LiBa2Fe3O6 (Fmmm)

The starting structure is that of LiBa2Cu3O6 (Fmmm), with Cu replaced by Fe.

Method
VASP relaxed the atoms and the lattice in PBE+U, with PBE PAW potentials (Li_sv, O, Fe_pv, Ba_sv_GW), a 520 eV cutoff, Gaussian smearing of 0.05 eV, U = 5.3 eV on Fe d and 4×4×4 k-points along the computed cell's own vectors. r2SCAN was run once at that geometry, with no U, from the same starting spins. The spins are collinear and spin–orbit coupling is left out, so no moment has an orbital part. An atom's moment is the part within a sphere round it, so the atoms' moments needn't add up to the cell's. In a test, such moments on V to Ni lay typically 0.2 to 0.4 μB from measured ordered moments. In a test, a search of spin orders like the one below ended with antiparallel spins for three in four known antiferromagnets, and with parallel ones for seven in eight ferromagnets.

Computing times, on virtual CPUs of a shared Intel Xeon server
Method | k-points | Work | Runs | Total CPU time
PBE+U (VASP) | 4×4×4 | 1 cell of 24 atoms, relaxed | 9 | 14 h
r2SCAN (VASP) | 4×4×4 | 1 cell of 24 atoms, fixed geometry | 1 | 2 h
A total includes any relaxation, mostly from another method's geometry, and further runs for band edges, spin states, other properties or references, whose cells and meshes can differ.

A machine-learned potential finds that the relaxed structure, once disturbed, distorts and gains about 9 meV per atom or more. The PBE+U formation energy is against the pure elements, each relaxed by the same method but with no U on Fe. It includes the fitted corrections of Wang et al. (2021) that the Materials Project uses: −0.687 eV for each O and −2.256 eV for each Fe. In a test on known compounds, such values lay typically 0.05 eV per atom from measured enthalpies, and over 0.18 in one case of ten. It doesn't show whether the crystal is stable against other compounds.

Structure
The crystal is orthorhombic (Fmmm). Its 24-atom cell in fractional coordinates:
a, b, c = 9.256, 8.334, 7.273 Å; α, β, γ = 72.4°, 59.11°, 48.5°
Li 0.6591 0.6591 0.3409
Li 0.3409 0.3409 0.6591
O 0.8892 0.3016 0.3285
O 0.4808 0.3285 0.3016
O 0.6715 0.5192 0.1108
O 0.6984 0.1108 0.5192
O 0.1108 0.6984 0.6715
O 0.5192 0.6715 0.6984
O 0.9308 0.6928 0.3072
O 0.0692 0.3072 0.6928
O 0.3285 0.4808 0.8892
O 0.3016 0.8892 0.4808
O 0.6928 0.9308 0.0692
O 0.3072 0.0692 0.9308
Fe 0.9989 0.3073 0.0011
Fe 0.6927 0.0011 0.3073
Fe 0.0011 0.6927 0.9989
Fe 0.3073 0.9989 0.6927
Fe 0.6791 0.3209 0.3209
Fe 0.3209 0.6791 0.6791
Ba 0.75 0.75 0.75
Ba 0.25 0.25 0.25
Ba 0.237 0.763 0.237
Ba 0.763 0.237 0.763

Spin moments in μB, in the same order of atoms:
PBE+U: 0.00 0.00 0.05 0.05 0.05 0.05 −0.05 −0.05 0.00 0.00 −0.05 −0.05 0.00 0.00 3.69 3.69 −3.69 −3.69 −2.96 2.96 0.00 0.00 0.00 0.00
r2SCAN: 0.00 0.00 0.03 0.03 0.03 0.03 −0.03 −0.03 0.00 0.00 −0.03 −0.03 0.00 0.00 3.55 3.55 −3.55 −3.55 −2.64 2.64 0.00 0.00 0.00 0.00

Results
Net spin moment of the 24-atom cell: PBE+U gives 0.00 μB, r2SCAN gives 0.00 μB
Formation energy: PBE+U gives −2.061 eV/atom
Volume: PBE+U gives 15.00 Å³ per atom

In PBE+U the state given has antiparallel spins that cancel, and a gap at the computed k-points. Its spins started with sizes of 5 μB on Fe. The crystal was first relaxed from a start with parallel spins, and two other patterns of signs were then tried at that geometry. The lower lay 44 meV per atom of Fe below the first state, so it was relaxed in its turn and is the one given. The first had parallel spins, with a net moment of 22.00 μB for this cell. An order that wasn't tried may lie lower. The relaxation kept the symmetry of the atoms and their starting spins. Any distortions of under 0.02 Å were then averaged out.